Relaxed structures: CdSn2ZnO4

In CdSn2ZnO4 at 6 GPa, every Zn atom was replaced by Mg or Cu. Each began in the structure of CdSn2ZnO4, and the atoms and the lattice relaxed at 6 GPa within its symmetry.

CdSn2ZnO4 (Pmm2), at 6 GPa, relaxed in revPBE+D3(BJ) (CP2K) (doubtful: it relaxed to a cell whose proportions differ from the given one's by over 8%):
{"group": "Pmm2", "cell": {"a": 5.56, "b": 5.57, "c": 3.715}, "sites": [["Cd", "1d", 0.5, 0.5, 0.2828], ["O", "4i", 0.2525, 0.2465, 0.9765], ["Sn", "1a", 0, 0, 0.2649], ["Sn", "1b", 0, 0.5, 0.7077], ["Zn", "1c", 0.5, 0, 0.8385]]}

CdSn2ZnO4 (Pmm2), at 6 GPa, relaxed in LDA (SIESTA):
{"group": "Pmm2", "cell": {"a": 5.417, "b": 5.451, "c": 3.746}, "sites": [["Cd", "1d", 0.5, 0.5, 0.2774], ["O", "4i", 0.2516, 0.2462, 0.9779], ["Sn", "1a", 0, 0, 0.2637], ["Sn", "1b", 0, 0.5, 0.7101], ["Zn", "1c", 0.5, 0, 0.8373]]}

CdSn2MgO4 (Pmm2), at 6 GPa, relaxed in r2SCAN+D3(BJ) (VASP):
{"group": "Pmm2", "cell": {"a": 5.352, "b": 5.434, "c": 4.023}, "sites": [["Cd", "1d", 0.5, 0.5, 0.2634], ["Mg", "1c", 0.5, 0, 0.8553], ["O", "4i", 0.2468, 0.246, 0.9766], ["Sn", "1a", 0, 0, 0.2391], ["Sn", "1b", 0, 0.5, 0.7359]]}

CdSn2MgO4 (Pmm2), at 6 GPa, relaxed in PBE+D3(BJ) (VASP):
{"group": "Pmm2", "cell": {"a": 5.434, "b": 5.491, "c": 3.908}, "sites": [["Cd", "1d", 0.5, 0.5, 0.2709], ["Mg", "1c", 0.5, 0, 0.8511], ["O", "4i", 0.2485, 0.2457, 0.9755], ["Sn", "1a", 0, 0, 0.2487], ["Sn", "1b", 0, 0.5, 0.7274]]}

CdSn2MgO4 (Pmm2), at 6 GPa, relaxed in LDA (SIESTA):
{"group": "Pmm2", "cell": {"a": 5.416, "b": 5.464, "c": 3.795}, "sites": [["Cd", "1d", 0.5, 0.5, 0.2691], ["Mg", "1c", 0.5, 0, 0.8401], ["O", "4i", 0.2506, 0.2463, 0.9782], ["Sn", "1a", 0, 0, 0.2584], ["Sn", "1b", 0, 0.5, 0.7195]]}

CdSn2CuO4 (Pmm2), at 6 GPa, relaxed in r2SCAN+D3(BJ) (VASP):
{"group": "Pmm2", "cell": {"a": 5.358, "b": 5.392, "c": 3.937}, "sites": [["Cd", "1d", 0.5, 0.5, 0.2746], ["Cu", "1c", 0.5, 0, 0.8798], ["O", "4i", 0.2479, 0.2455, 0.9703], ["Sn", "1a", 0, 0, 0.2462], ["Sn", "1b", 0, 0.5, 0.7182]]}

CdSn2CuO4 (Pmm2), at 6 GPa, relaxed in PBE+D3(BJ) (VASP):
{"group": "Pmm2", "cell": {"a": 5.473, "b": 5.477, "c": 3.764}, "sites": [["Cd", "1d", 0.5, 0.5, 0.714], ["Cu", "1b", 0, 0.5, 0.1274], ["O", "4i", 0.2454, 0.2507, 0.0313], ["Sn", "1a", 0, 0, 0.7442], ["Sn", "1c", 0.5, 0, 0.2891]]}
